Orthorhombic HfV2MoN2 from first principles

HfV2MoN2 was built from TiV2MoN2 (Imm2; itself made from Ti2N by substitution) by replacing Ti by Hf.

Method
Structure relaxed by r2SCAN in the program VASP. Also run on that structure: RPA@r2SCAN (VASP). Relaxed separately: PBEsol (VASP) and the machine-learned potential PET-OMAD-S.

Computing times, on virtual CPUs of a shared Intel Xeon server
Method | k-points | One run
r2SCAN (VASP) | 11×11×11 | not given
r2SCAN (GPAW) | 11×11×11 | 10 min on 8 CPUs
PBEsol (VASP) | 11×11×11 | not given
r2SCAN+rVV10 (VASP) | 11×11×11 | not given
RPA@r2SCAN (VASP) | n/a | not given
PET-OMAD-S | n/a | under 1 s on 1 CPU
PBEsol+DMFT (w2dynamics) | 8×8×8 | not given
One run is the wall time to compute the 6-atom cell from scratch, at fixed geometry with those k-points, plus any analysis of its bands, orbitals and charges, which differs between methods. The RPA's time for a cell covers about twenty starts of its program, on the primitive cell and several k-meshes, which count as one run. DMFT's k-points and times are for primitive cells, which can have fewer atoms, and one run covers its bands and all the iterations of its loop.

The RPA's numerical error is about 5 meV per atom in a crystal with a clear gap and 15 in one without, or at times three times that, so it doesn't resolve smaller differences. The density of states is a broadened average over interpolated bands, and can be 20% or more from the value at the Fermi level itself. The k-mesh alone can make changes of about 3% in the density of states, so its trend here is hardly resolved.

Properties
Property | r2SCAN | PBEsol | RPA@r2SCAN | PET-OMAD-S
Formation energy (eV/atom) | −0.865 | −0.890 | −0.742 | −0.900
Volume per atom (Å³) | 11.91 | 11.75 | n/a | 12.05
Bulk modulus (GPa) | n/a | n/a | n/a | 212
Density of states within 0.4 eV of E_F (states/eV per atom) | 0.59 | 0.70 | n/a | n/a

It has no band gap in r2SCAN, and the states at the Fermi level are mainly V d. Dynamical mean-field theory (PBEsol+DMFT in w2dynamics; U = 3.7 eV and J = 0.53 eV on Mo d; U = 5.8 eV and J = 0.64 eV on V d; a static U of 6 eV on N p) describes the paramagnet at 600 K. Such results depend on U and J, and some true Mott insulators stay metals. The paramagnet is a Fermi liquid. It has a mass enhancement of 1.3 and no large unscreened d moment.

Stability
At 0 K, PET-OMAD-S finds no imaginary vibration in a supercell of 48 atoms.

Structure
The crystal is orthorhombic (Imm2). Its primitive cell in extended XYZ format, in Å:
6
Lattice="-2.1284 2.1269 3.9463 2.1284 -2.1269 3.9463 2.1284 2.1269 -3.9463" pbc="T T T"
N 2.128 0 1.944
N 0 0 0.056
Hf 0 0 5.821
V 2.128 0 3.938
V 0 2.127 3.826
Mo 0 0 2.172